Relaxed structures: Zr2IrPtSi2

One point defect at a time was put into Zr2IrPtSi2: Pt-on-Si antisite (next to 3 Ir, 1 Pt and 5 Zr); Zr-on-Ir antisite. The perfect cell has 24 atoms. Its lattice was held, and the atoms relaxed.

Zr2IrPtSi2 (Pmn21), relaxed in PBEsol:
{"group": "Pmn2_1", "cell": {"a": 3.899, "b": 6.566, "c": 7.452}, "sites": [["Ir", "2a", 0, 0.1039, 0.9366], ["Pt", "2a", 0, 0.6006, 0.5643], ["Si", "2a", 0, 0.4782, 0.8793], ["Si", "2a", 0, 0.9788, 0.6196], ["Zr", "2a", 0, 0.2252, 0.3215], ["Zr", "2a", 0, 0.7322, 0.1787]]}

Zr2IrPtSi2 (Pmn21), relaxed in r2SCAN+rVV10:
{"group": "Pmn2_1", "cell": {"a": 3.91, "b": 6.596, "c": 7.468}, "sites": [["Ir", "2a", 0, 0.104, 0.9358], ["Pt", "2a", 0, 0.6006, 0.5653], ["Si", "2a", 0, 0.4776, 0.8803], ["Si", "2a", 0, 0.978, 0.6184], ["Zr", "2a", 0, 0.2257, 0.3214], ["Zr", "2a", 0, 0.7329, 0.1788]]}

A neutral Pt-on-Si antisite (next to 3 Ir, 1 Pt and 5 Zr) in Zr2IrPtSi2 (Pmn21), 24-atom cell, relaxed in r2SCAN (doubtful: the result may have an error that comes from the set-up or the analysis):
24
Lattice="-3.9207 6.6125 0 -3.9207 -6.6125 0 3.9207 0 7.4843" pbc="T T T"
Pt -5.867 2.662 0.516
Pt -1.975 2.662 0.516
Si -5.862 0.166 0.855
Si -1.98 0.166 0.855
Zr -3.921 4.844 1.307
Zr -3.921 -1.768 1.367
Zr -3.921 1.467 2.434
Zr 0 1.47 2.425
Si -1.934 -3.166 2.858
Si -1.987 3.446 2.858
Ir -1.854 -0.704 3.128
Ir -2.067 5.909 3.128
Pt -3.921 -2.762 4.205
Pt 0 -2.652 4.292
Pt -3.921 -0.064 4.63
Si 0 -0.181 4.653
Zr -1.975 -4.851 5.126
Zr -1.946 1.761 5.126
Zr -2.043 -1.463 6.103
Zr 2.043 -1.463 6.103
Si 0 -3.445 6.611
Si 0 3.159 6.589
Ir 0 0.69 6.982
Ir 0 -5.883 7.146

A neutral Pt-on-Si antisite (next to 3 Ir, 1 Pt and 5 Zr) in Zr2IrPtSi2 (Pmn21), 24-atom cell, relaxed in PBEsol (doubtful: the result may have an error that comes from the set-up or the analysis):
24
Lattice="-3.899 6.5659 0 -3.899 -6.5659 0 3.899 0 7.4519" pbc="T T T"
Pt -5.836 2.64 0.504
Pt -1.962 2.64 0.504
Si -5.834 0.155 0.864
Si -1.964 0.155 0.864
Zr -3.899 4.805 1.301
Zr -3.899 -1.763 1.354
Zr -3.899 1.45 2.424
Zr 0 1.463 2.418
Si -1.924 -3.155 2.835
Si -1.975 3.411 2.835
Ir -1.851 -0.703 3.136
Ir -2.048 5.863 3.136
Pt -3.899 -2.72 4.182
Pt 0 -2.632 4.256
Si 0 -0.173 4.64
Pt -3.899 -0.057 4.62
Zr -1.969 -4.811 5.097
Zr -1.93 1.754 5.097
Zr -2.027 -1.45 6.082
Zr 2.027 -1.45 6.082
Si 0 -3.413 6.568
Si 0 3.142 6.555
Ir 0 0.684 6.963
Ir 0 -5.836 7.106

A neutral Pt-on-Si antisite (next to 3 Ir, 1 Pt and 5 Zr) in Zr2IrPtSi2 (Pmn21), 24-atom cell, relaxed in r2SCAN+rVV10 (doubtful: the result may have an error that comes from the set-up or the analysis):
24
Lattice="-3.9102 6.5962 0 -3.9102 -6.5962 0 3.9102 0 7.4681" pbc="T T T"
Pt -5.851 2.654 0.513
Pt -1.969 2.654 0.513
Si -5.846 0.164 0.856
Si -1.974 0.164 0.856
Zr -3.91 4.831 1.304
Zr -3.91 -1.766 1.362
Zr -3.91 1.463 2.43
Zr 0 1.468 2.421
Si -1.929 -3.162 2.85
Si -1.982 3.434 2.85
Ir -1.852 -0.705 3.125
Ir -2.058 5.891 3.125
Pt -3.91 -2.749 4.195
Pt 0 -2.644 4.28
Si 0 -0.179 4.643
Pt -3.91 -0.062 4.623
Zr -1.971 -4.838 5.114
Zr -1.939 1.758 5.114
Zr -2.036 -1.46 6.091
Zr 2.036 -1.46 6.091
Si 0 -3.434 6.593
Si 0 3.154 6.573
Ir 0 0.689 6.968
Ir 0 -5.867 7.129

A neutral Zr-on-Ir antisite in Zr2IrPtSi2 (Pmn21), 24-atom cell, relaxed in r2SCAN (doubtful: the result may have an error that comes from the set-up or the analysis):
24
Lattice="-3.9207 6.6125 0 -3.9207 -6.6125 0 3.9207 0 7.4843" pbc="T T T"
Pt -5.879 2.659 0.477
Pt -1.962 2.659 0.477
Si -5.975 0.096 1.007
Si -1.866 0.096 1.007
Zr -3.921 -1.704 1.365
Zr -3.921 4.754 1.366
Zr 0 1.529 2.388
Zr -3.921 1.435 2.483
Si -1.962 -3.169 2.821
Si -1.959 3.444 2.821
Ir -1.966 -0.705 3.293
Ir -1.955 5.907 3.293
Pt 0 -2.68 4.211
Pt -3.921 -2.613 4.178
Si 0 -0.171 4.563
Si -3.921 -0.16 4.65
Zr -1.951 -4.828 5.028
Zr -1.97 1.785 5.028
Zr -1.936 -1.486 6.119
Zr 1.936 -1.486 6.119
Si 0 3.3 6.51
Si 0 -3.457 6.606
Ir 0 -5.934 6.96
Zr 0 0.729 7.042

A neutral Zr-on-Ir antisite in Zr2IrPtSi2 (Pmn21), 24-atom cell, relaxed in PBEsol (doubtful: the result may have an error that comes from the set-up or the analysis):
24
Lattice="-3.899 6.5659 0 -3.899 -6.5659 0 3.899 0 7.4519" pbc="T T T"
Pt -5.846 2.636 0.469
Pt -1.952 2.636 0.469
Si -5.938 0.095 1.006
Si -1.86 0.095 1.006
Zr -3.899 -1.704 1.353
Zr -3.899 4.724 1.359
Zr 0 1.513 2.379
Zr -3.899 1.425 2.473
Si -1.951 -3.152 2.802
Si -1.948 3.414 2.802
Ir -1.959 -0.701 3.286
Ir -1.94 5.864 3.286
Pt 0 -2.66 4.186
Pt -3.899 -2.595 4.156
Si 0 -0.168 4.543
Si -3.899 -0.152 4.643
Zr -1.949 -4.788 5.008
Zr -1.95 1.778 5.008
Zr -1.925 -1.474 6.097
Zr 1.925 -1.474 6.097
Si 0 3.28 6.484
Si 0 -3.426 6.565
Ir 0 -5.888 6.938
Zr 0 0.721 7.008

A neutral Zr-on-Ir antisite in Zr2IrPtSi2 (Pmn21), 24-atom cell, relaxed in r2SCAN+rVV10 (doubtful: the result may have an error that comes from the set-up or the analysis):
24
Lattice="-3.9102 6.5962 0 -3.9102 -6.5962 0 3.9102 0 7.4681" pbc="T T T"
Pt -5.864 2.651 0.475
Pt -1.956 2.651 0.475
Si -5.959 0.095 1.005
Si -1.861 0.095 1.005
Zr -3.91 -1.702 1.361
Zr -3.91 4.742 1.362
Zr 0 1.525 2.384
Zr -3.91 1.432 2.477
Si -1.956 -3.163 2.813
Si -1.954 3.433 2.813
Ir -1.961 -0.704 3.287
Ir -1.949 5.892 3.287
Pt 0 -2.671 4.201
Pt -3.91 -2.606 4.168
Si -3.91 -0.158 4.642
Si 0 -0.17 4.554
Zr -1.946 -4.815 5.018
Zr -1.964 1.781 5.018
Zr -1.931 -1.483 6.107
Zr 1.931 -1.483 6.107
Si 0 3.294 6.496
Si 0 -3.446 6.589
Ir 0 -5.918 6.946
Zr 0 0.728 7.027
